Relaxed structures: Ba2SiGeO6

In Ba2SiGeO6, every Ba atom was replaced by Ca or Sr. Each began in the structure of Ba2SiGeO6, and the atoms and the lattice relaxed within its symmetry.

Sr2SiGeO6 (P21), held on the lattice of Ba2SiGeO6, relaxed in PBEsol (doubtful):
{"group": "P2_1", "cell": {"a": 4.567, "b": 12.642, "c": 5.637, "beta": 90.19}, "sites": [["Ge", "2a", 0.0517, 0.5758, 0.1751], ["O", "2a", 0.0444, 0.583, 0.8655], ["O", "2a", 0.0566, 0.1834, 0.6573], ["O", "2a", 0.0944, 0.9462, 0.7554], ["O", "2a", 0.4225, 0.544, 0.2594], ["O", "2a", 0.4392, 0.3243, 0.172], ["O", "2a", 0.4524, 0.9136, 0.3861], ["Si", "2a", 0.4411, 0.9228, 0.6737], ["Sr", "2a", 0.0753, 0.367, 0.8211], ["Sr", "2a", 0.4328, 0.14, 0.3326]]}

Sr2SiGeO6 (P21), held on the lattice of Ba2SiGeO6, relaxed in r2SCAN:
{"group": "P2_1", "cell": {"a": 4.597, "b": 12.697, "c": 5.707, "beta": 90.5}, "sites": [["Ge", "2a", 0.049, 0.5753, 0.1731], ["O", "2a", 0.0576, 0.5841, 0.8689], ["O", "2a", 0.0687, 0.1818, 0.6666], ["O", "2a", 0.1129, 0.9488, 0.7719], ["O", "2a", 0.4041, 0.5417, 0.2773], ["O", "2a", 0.4267, 0.326, 0.1798], ["O", "2a", 0.4358, 0.9115, 0.3896], ["Si", "2a", 0.4441, 0.9231, 0.6721], ["Sr", "2a", 0.0818, 0.3668, 0.8205], ["Sr", "2a", 0.427, 0.1409, 0.3334]]}
